Relaxed structures: Cs4PtO4

Films of Cs4PtO4 were cut with (001) or (100) faces. Each has the bulk's composition, and bare surfaces. Indices refer to the conventional cell of the ordered crystal (I4/m). The in-plane lattice was held at the bulk's, and all atoms relaxed.

The (001) surface of Cs4PtO4 (I4/m), 8.8 Å film, relaxed in r2SCAN:
27
Lattice="8.5819 0 0 0 8.5819 0 0 0 18.8948" pbc="T T F"
Cs 5.981 1.056 6.389
Cs 1.056 2.601 6.389
Cs 7.525 5.981 6.389
Cs 2.601 7.525 6.389
O 3.724 2.433 6.569
O 6.149 3.724 6.569
Pt 4.291 4.291 6.585
O 2.433 4.858 6.569
O 4.858 6.149 6.569
Pt 0 0 9.447
O 6.731 0.604 9.447
Cs 3.371 1.708 9.447
O 0.604 1.851 9.447
Cs 6.874 3.371 9.447
Cs 1.708 5.211 9.447
O 7.978 6.731 9.447
Cs 5.211 6.874 9.447
O 1.851 7.978 9.447
O 3.724 2.433 12.325
O 6.149 3.724 12.325
Pt 4.291 4.291 12.31
O 2.433 4.858 12.325
O 4.858 6.149 12.325
Cs 5.981 1.056 12.506
Cs 1.056 2.601 12.506
Cs 7.525 5.981 12.506
Cs 2.601 7.525 12.506

The (001) surface of Cs4PtO4 (I4/m), 8.8 Å film, relaxed in PBEsol:
27
Lattice="8.4981 0 0 0 8.4981 0 0 0 18.8948" pbc="T T F"
Cs 5.934 1.06 6.424
Cs 1.06 2.564 6.424
Cs 7.438 5.934 6.424
Cs 2.564 7.438 6.424
O 3.694 2.391 6.616
O 6.107 3.694 6.616
Pt 4.249 4.249 6.631
O 2.391 4.805 6.616
O 4.805 6.107 6.616
Pt 0 0 9.447
O 6.65 0.602 9.447
Cs 3.324 1.688 9.447
O 0.602 1.848 9.447
Cs 6.81 3.324 9.447
Cs 1.688 5.174 9.447
O 7.897 6.65 9.447
Cs 5.174 6.81 9.447
O 1.848 7.897 9.447
O 3.694 2.391 12.279
O 6.107 3.694 12.279
Pt 4.249 4.249 12.263
O 2.391 4.805 12.279
O 4.805 6.107 12.279
Cs 5.934 1.06 12.471
Cs 1.06 2.564 12.471
Cs 7.438 5.934 12.471
Cs 2.564 7.438 12.471

The (100) surface of Cs4PtO4 (I4/m), 8.5 Å film, relaxed in r2SCAN:
18
Lattice="8.5819 0 0 0 5.9699 0 0 0 20.9615" pbc="T T F"
O 3.605 2.985 6.487
Cs 5.116 0 6.619
Cs 1.015 2.985 6.563
O 6.033 2.985 7.735
Pt 4.196 2.985 8.318
O 2.293 2.985 8.875
Cs 1.825 0 9.326
Cs 7.512 2.985 10.014
O 4.742 2.985 10.171
O 8.131 0 10.791
Cs 5.361 0 10.948
Cs 2.466 2.985 11.635
O 1.998 0 12.087
Pt 0.095 0 12.644
O 6.84 0 13.226
Cs 7.757 2.985 14.342
Cs 3.276 0 14.399
O 0.686 0 14.474

The (100) surface of Cs4PtO4 (I4/m), 8.5 Å film, relaxed in PBEsol:
18
Lattice="8.4981 0 0 0 5.8948 0 0 0 20.9615" pbc="T T F"
O 3.577 2.947 6.497
Cs 5.07 0 6.643
Cs 1.026 2.947 6.575
O 5.993 2.947 7.754
Pt 4.156 2.947 8.326
O 2.254 2.947 8.876
Cs 1.813 0 9.362
Cs 7.425 2.947 9.996
O 4.698 2.947 10.178
O 8.049 0 10.783
Cs 5.322 0 10.966
Cs 2.436 2.947 11.599
O 1.995 0 12.085
Pt 0.094 0 12.635
O 6.755 0 13.208
Cs 7.677 2.947 14.318
Cs 3.223 0 14.387
O 0.672 0 14.465
